Co2FePd (P4/nmm)

This crystal was built from Co2PtPd (P4/nmm) by replacing Pt by Fe.

How was it computed?
The geometry is from PBEsol (VASP, 500 eV cutoff) under symmetry constraints. Single-point runs followed with the hybrid HSE06 (our DFT code).

Computing times, on virtual CPUs of a shared AMD EPYC server
Method | k-points | One run
PBEsol (VASP) | 13×13×3 | not given
MS1 (VASP) | 13×13×3 | not given
r2SCAN (our DFT code) | 13×13×3 | 55 s on 1 CPU
HSE06 (our DFT code) | 11×11×3 | 55 s on 12 CPUs
HISS (our DFT code) | 11×11×3 | 66 s on 12 CPUs
PBEsol+DMFT (w2dynamics) | 14×14×4 | not given
One run is the wall time to compute the 8-atom cell from scratch, at fixed geometry with those k-points, plus any analysis of its bands, orbitals and charges, which differs between methods. DMFT's k-points and times are for primitive cells, which can have fewer atoms, and one run covers its bands and all the iterations of its loop.

The cell's proportions changed by 24% as it relaxed. In a related crystal, the magnetocrystalline anisotropy (positive for an easy axis) still moved with levels on about a quarter more k-points along each axis than its usual fine mesh. The anisotropy is the energy with the spins across an axis, as a mean over such directions, less that with them along it. Here that axis is the crystal's main axis of symmetry. It is the spin-orbit part alone, with no dipolar or shape energy, for a perfectly ordered crystal at 0 K, from the magnetic force theorem on a finer k-mesh than the one listed (in the first method, 23×23×5). In tests on 17 metals, PBEsol gave the measured sign for 16, but came within a factor of two for only 10. HSE06 tends to make a metal's bands too wide and its moments too large, so a GGA is often nearer to measurement. The spins were started parallel, and another order may lie lower.

Where are the atoms?
The crystal is tetragonal (P4/nmm). Its primitive cell in extended XYZ format, in Å:
8
Lattice="2.7783 0 0 0 2.7783 0 0 0 12.2393" pbc="T T T"
Co 1.389 0 0.719
Co 0 1.389 11.52
Co 1.389 0 3.449
Co 0 1.389 8.791
Pd 1.389 0 7.099
Pd 0 1.389 5.14
Fe 1.389 0 10.131
Fe 0 1.389 2.109

What does the calculation predict?
Property | PBEsol | HSE06
Formation energy (eV/atom) | 0.019 | n/a
Spin moment per atom (μB) | 1.61 | 1.80
Volume per atom (Å³) | 11.81 | n/a
Magnetocrystalline anisotropy (positive for an easy axis), in meV/atom | −0.061 | n/a

It has no band gap in PBEsol, and the states at the Fermi level are mainly Co d. It has none in HSE06 or HISS either. r2SCAN in our DFT code disagrees on the formation energy, giving −0.114 eV/atom. Dynamical mean-field theory (PBEsol+DMFT in w2dynamics; U = 7.3 eV and J = 0.88 eV on Co d; U = 6.6 eV and J = 0.82 eV on Fe d; U = 5.1 eV and J = 0.7 eV on Pd d) describes the paramagnet at 600 K. Such results depend on U and J. The paramagnet is a bad metal, in which d electrons of Fe scatter too strongly to form quasiparticles, so it has no mass enhancement. It has unscreened d moments of up to 2.3 μB.

What is known of its stability?
At 0 K, PBEsol in our DFT code finds no imaginary vibration at the zone centre, though the machine-learned potential PET-OMat-S finds it unstable, with imaginary vibration in a supercell of 32 atoms (down to 43i cm⁻¹).